Relaxed structures: ZrPd2NiGe2

In ZrPd2NiGe2, every Zr atom was replaced by Ti or Hf. Each began in the structure of ZrPd2NiGe2, and the atoms and the lattice relaxed within its symmetry.

ZrPd2NiGe2 (P-4m2), unstable to distortion according to a learned potential, relaxed in PBEsol (GPAW):
{"group": "P-4m2", "cell": {"a": 3.792, "c": 6.664}, "sites": [["Ge", "2g", 0, 0.5, 0.688], ["Ni", "1b", 0.5, 0.5, 0], ["Pd", "2g", 0, 0.5, 0.3087], ["Zr", "1a", 0, 0, 0]]}

TiPd2NiGe2 (P-4m2), held on the lattice of ZrPd2NiGe2, relaxed in r2SCAN (VASP):
{"group": "P-4m2", "cell": {"a": 3.82, "c": 6.701}, "sites": [["Ge", "2g", 0, 0.5, 0.7138], ["Ni", "1b", 0.5, 0.5, 0], ["Pd", "2g", 0, 0.5, 0.3105], ["Ti", "1a", 0, 0, 0]]}

TiPd2NiGe2 (P-4m2), held on the lattice of ZrPd2NiGe2, relaxed in PBEsol (GPAW):
{"group": "P-4m2", "cell": {"a": 3.792, "c": 6.664}, "sites": [["Ge", "2g", 0, 0.5, 0.7072], ["Ni", "1b", 0.5, 0.5, 0], ["Pd", "2g", 0, 0.5, 0.3058], ["Ti", "1a", 0, 0, 0]]}
